Relaxed structures: Ta2Ru3Co3

In Ta2Ru3Co3, one Co atom in 12 (next to 4 Co, 4 Ru and 4 Ta) was replaced by Ni or Pt. All runs used one cell of 32 atoms, in which the atoms and the lattice relaxed.

Ta2Ru3Co3 (P4mm), relaxed in r2SCAN+rVV10:
{"group": "P4mm", "cell": {"a": 3.742, "c": 7.451}, "sites": [["Co", "1b", 0.5, 0.5, 0.988], ["Co", "2c", 0, 0.5, 0.7562], ["Ru", "1b", 0.5, 0.5, 0.518], ["Ru", "2c", 0, 0.5, 0.242], ["Ta", "1a", 0, 0, 0.5096], ["Ta", "1a", 0, 0, 0.9881]]}

Ta2Ru3Co3 (P4mm), relaxed in HSE06:
{"group": "P4mm", "cell": {"a": 3.729, "c": 7.481}, "sites": [["Co", "1a", 0, 0, 0.9891], ["Co", "2c", 0, 0.5, 0.7577], ["Ru", "1a", 0, 0, 0.5166], ["Ru", "2c", 0, 0.5, 0.2406], ["Ta", "1b", 0.5, 0.5, 0.5089], ["Ta", "1b", 0.5, 0.5, 0.9887]]}

Ni substituting for Co (next to 4 Co, 4 Ru and 4 Ta) in Ta2Ru3Co3 (P4mm), 1 in 12, relaxed in r2SCAN:
{"group": "I4mm", "cell": {"a": 7.514, "c": 14.921}, "sites": [["Co", "2a", 0, 0, 0.2561], ["Co", "4b", 0, 0.5, 0.2556], ["Co", "8d", 0, 0.25, 0.372], ["Co", "8d", 0, 0.251, 0.8718], ["Ni", "2a", 0, 0, 0.7566], ["Ru", "2a", 0, 0, 0.4907], ["Ru", "2a", 0, 0, 0.9901], ["Ru", "4b", 0, 0.5, 0.4914], ["Ru", "8d", 0, 0.2497, 0.6291], ["Ru", "8d", 0, 0.2497, 0.129], ["Ta", "8c", 0.2482, 0.2482, 0.2559], ["Ta", "8c", 0.25, 0.25, 0.4953]]}

Ni substituting for Co (next to 4 Co, 4 Ru and 4 Ta) in Ta2Ru3Co3 (P4mm), 1 in 12, relaxed in PBEsol:
{"group": "I4mm", "cell": {"a": 7.492, "c": 14.835}, "sites": [["Co", "2a", 0, 0, 0.7559], ["Co", "4b", 0, 0.5, 0.2551], ["Co", "8d", 0, 0.2502, 0.8723], ["Co", "8d", 0, 0.251, 0.3723], ["Ni", "2a", 0, 0, 0.2563], ["Ru", "2a", 0, 0, 0.4905], ["Ru", "2a", 0, 0, 0.9911], ["Ru", "4b", 0, 0.5, 0.4918], ["Ru", "8d", 0, 0.2497, 0.6287], ["Ru", "8d", 0, 0.2498, 0.1286], ["Ta", "8c", 0.2484, 0.2484, 0.756], ["Ta", "8c", 0.25, 0.25, 0.9952]]}

Ni substituting for Co (next to 4 Co, 4 Ru and 4 Ta) in Ta2Ru3Co3 (P4mm), 1 in 12, relaxed in r2SCAN+rVV10:
{"group": "I4mm", "cell": {"a": 7.493, "c": 14.88}, "sites": [["Co", "2a", 0, 0, 0.2562], ["Co", "4b", 0, 0.5, 0.2556], ["Co", "8d", 0, 0.2501, 0.372], ["Co", "8d", 0, 0.251, 0.8718], ["Ni", "2a", 0, 0, 0.7566], ["Ru", "2a", 0, 0, 0.4907], ["Ru", "2a", 0, 0, 0.9902], ["Ru", "4b", 0, 0.5, 0.4914], ["Ru", "8d", 0, 0.2497, 0.6291], ["Ru", "8d", 0, 0.2497, 0.129], ["Ta", "8c", 0.2483, 0.2483, 0.256], ["Ta", "8c", 0.25, 0.25, 0.4952]]}

Ni substituting for Co (next to 4 Co, 4 Ru and 4 Ta) in Ta2Ru3Co3 (P4mm), 1 in 12, relaxed in HSE06:
{"group": "I4mm", "cell": {"a": 7.467, "c": 14.94}, "sites": [["Co", "2a", 0, 0, 0.2554], ["Co", "4b", 0, 0.5, 0.2551], ["Co", "8d", 0, 0.2499, 0.3713], ["Co", "8d", 0, 0.2507, 0.8711], ["Ni", "2a", 0, 0, 0.7563], ["Ru", "2a", 0, 0, 0.4914], ["Ru", "2a", 0, 0, 0.9908], ["Ru", "4b", 0, 0.5, 0.4919], ["Ru", "8d", 0, 0.2496, 0.6298], ["Ru", "8d", 0, 0.2501, 0.1298], ["Ta", "8c", 0.2479, 0.2479, 0.2555], ["Ta", "8c", 0.2499, 0.2499, 0.4956]]}

Pt substituting for Co (next to 4 Co, 4 Ru and 4 Ta) in Ta2Ru3Co3 (P4mm), 1 in 12, relaxed in r2SCAN:
{"group": "I4mm", "cell": {"a": 7.541, "c": 14.979}, "sites": [["Co", "2a", 0, 0, 0.2562], ["Co", "4b", 0, 0.5, 0.2553], ["Co", "8d", 0, 0.2497, 0.3723], ["Co", "8d", 0, 0.2563, 0.8736], ["Pt", "2a", 0, 0, 0.758], ["Ru", "2a", 0, 0, 0.4913], ["Ru", "2a", 0, 0, 0.9898], ["Ru", "4b", 0, 0.5, 0.4916], ["Ru", "8d", 0, 0.2492, 0.1283], ["Ru", "8d", 0, 0.2535, 0.6276], ["Ta", "8c", 0.2442, 0.2442, 0.2554], ["Ta", "8c", 0.2495, 0.2495, 0.4956]]}

Pt substituting for Co (next to 4 Co, 4 Ru and 4 Ta) in Ta2Ru3Co3 (P4mm), 1 in 12, relaxed in PBEsol:
{"group": "I4mm", "cell": {"a": 7.519, "c": 14.887}, "sites": [["Co", "2a", 0, 0, 0.256], ["Co", "4b", 0, 0.5, 0.2548], ["Co", "8d", 0, 0.2499, 0.3727], ["Co", "8d", 0, 0.2565, 0.8738], ["Pt", "2a", 0, 0, 0.7579], ["Ru", "2a", 0, 0, 0.4916], ["Ru", "2a", 0, 0, 0.99], ["Ru", "4b", 0, 0.5, 0.4921], ["Ru", "8d", 0, 0.2491, 0.1278], ["Ru", "8d", 0, 0.2533, 0.6273], ["Ta", "8c", 0.2443, 0.2443, 0.2555], ["Ta", "8c", 0.2496, 0.2496, 0.4955]]}

Pt substituting for Co (next to 4 Co, 4 Ru and 4 Ta) in Ta2Ru3Co3 (P4mm), 1 in 12, relaxed in r2SCAN+rVV10:
{"group": "I4mm", "cell": {"a": 7.519, "c": 14.938}, "sites": [["Co", "2a", 0, 0, 0.7562], ["Co", "4b", 0, 0.5, 0.2554], ["Co", "8d", 0, 0.2497, 0.8723], ["Co", "8d", 0, 0.2563, 0.3735], ["Pt", "2a", 0, 0, 0.258], ["Ru", "2a", 0, 0, 0.4897], ["Ru", "2a", 0, 0, 0.9913], ["Ru", "4b", 0, 0.5, 0.4916], ["Ru", "8d", 0, 0.2492, 0.6282], ["Ru", "8d", 0, 0.2535, 0.1276], ["Ta", "8c", 0.2442, 0.2442, 0.7555], ["Ta", "8c", 0.2495, 0.2495, 0.9955]]}

Pt substituting for Co (next to 4 Co, 4 Ru and 4 Ta) in Ta2Ru3Co3 (P4mm), 1 in 12, relaxed in HSE06:
{"group": "I4mm", "cell": {"a": 7.491, "c": 15.006}, "sites": [["Co", "2a", 0, 0, 0.2555], ["Co", "4b", 0, 0.5, 0.255], ["Co", "8d", 0, 0.2495, 0.3715], ["Co", "8d", 0, 0.2553, 0.8729], ["Pt", "2a", 0, 0, 0.7574], ["Ru", "2a", 0, 0, 0.4919], ["Ru", "2a", 0, 0, 0.9909], ["Ru", "4b", 0, 0.5, 0.492], ["Ru", "8d", 0, 0.2495, 0.1291], ["Ru", "8d", 0, 0.2538, 0.6283], ["Ta", "8c", 0.2442, 0.2442, 0.255], ["Ta", "8c", 0.2495, 0.2495, 0.4958]]}
